Relaxed structures: BiFeO3

In BiFeO3, every Fe atom was replaced by Al, Ti, Mn or Ru. Each began in the structure of BiFeO3, and the atoms and the lattice relaxed within its symmetry.

BiAlO3 (R3c), relaxed in PBE (CP2K):
{"group": "R3c", "cell": {"a": 5.44, "c": 13.494}, "sites": [["Al", "6a", 0, 0, 0.2173], ["Bi", "6a", 0, 0, 0.4902], ["O", "18b", 0.1281, 0.3427, 0.2898]]}

BiTiO3 (R-3c), unstable to distortion according to a learned potential, relaxed in PBE (CP2K):
{"group": "R-3c", "cell": {"a": 5.753, "c": 13.089}, "sites": [["Bi", "6a", 0, 0, 0.25], ["O", "18e", 0, 0.4296, 0.75], ["Ti", "6b", 0, 0, 0]]}

BiMnO3 (R3), spin-polarized, not the ground state, relaxed in PBEsol (Quantum ESPRESSO):
{"group": "R3", "cell": {"a": 5.527, "c": 13.488}, "sites": [["Bi", "3a", 0, 0, 0.0072], ["Bi", "3a", 0, 0, 0.5092], ["Mn", "3a", 0, 0, 0.2844], ["Mn", "3a", 0, 0, 0.7759], ["O", "9b", 0.0001, 0.5687, 0.5478], ["O", "9b", 0.0326, 0.4421, 0.042]]}

BiMnO3 (R3), spin-polarized, not the ground state, relaxed in r2SCAN (our DFT code):
{"group": "R3", "cell": {"a": 5.572, "c": 13.728}, "sites": [["Bi", "3a", 0, 0, 0.4958], ["Bi", "3a", 0, 0, 0.9982], ["Mn", "3a", 0, 0, 0.2247], ["Mn", "3a", 0, 0, 0.7139], ["O", "9b", 0.0015, 0.5675, 0.45], ["O", "9b", 0.111, 0.3705, 0.2904]]}

BiMnO3 (R3), spin-polarized, not the ground state, relaxed in PBE (CP2K):
{"group": "R3", "cell": {"a": 5.635, "c": 13.95}, "sites": [["Bi", "3a", 0, 0, 0.0029], ["Bi", "3a", 0, 0, 0.5054], ["Mn", "3a", 0, 0, 0.2859], ["Mn", "3a", 0, 0, 0.7751], ["O", "9b", 0.0334, 0.4426, 0.0426], ["O", "9b", 0.0998, 0.7629, 0.883]]}

BiAlO3 (R3c), held on the lattice of BiFeO3, relaxed in PBEsol (Quantum ESPRESSO):
{"group": "R3c", "cell": {"a": 5.544, "c": 13.659}, "sites": [["Al", "6a", 0, 0, 0.2186], ["Bi", "6a", 0, 0, 0.4977], ["O", "18b", 0.1325, 0.3456, 0.2869]]}

BiAlO3 (R3c), held on the lattice of BiFeO3, relaxed in PBE (CP2K):
{"group": "R3c", "cell": {"a": 5.642, "c": 14.087}, "sites": [["Al", "6a", 0, 0, 0.2799], ["Bi", "6a", 0, 0, 0.4989], ["O", "18b", 0.01, 0.4703, 0.0481]]}
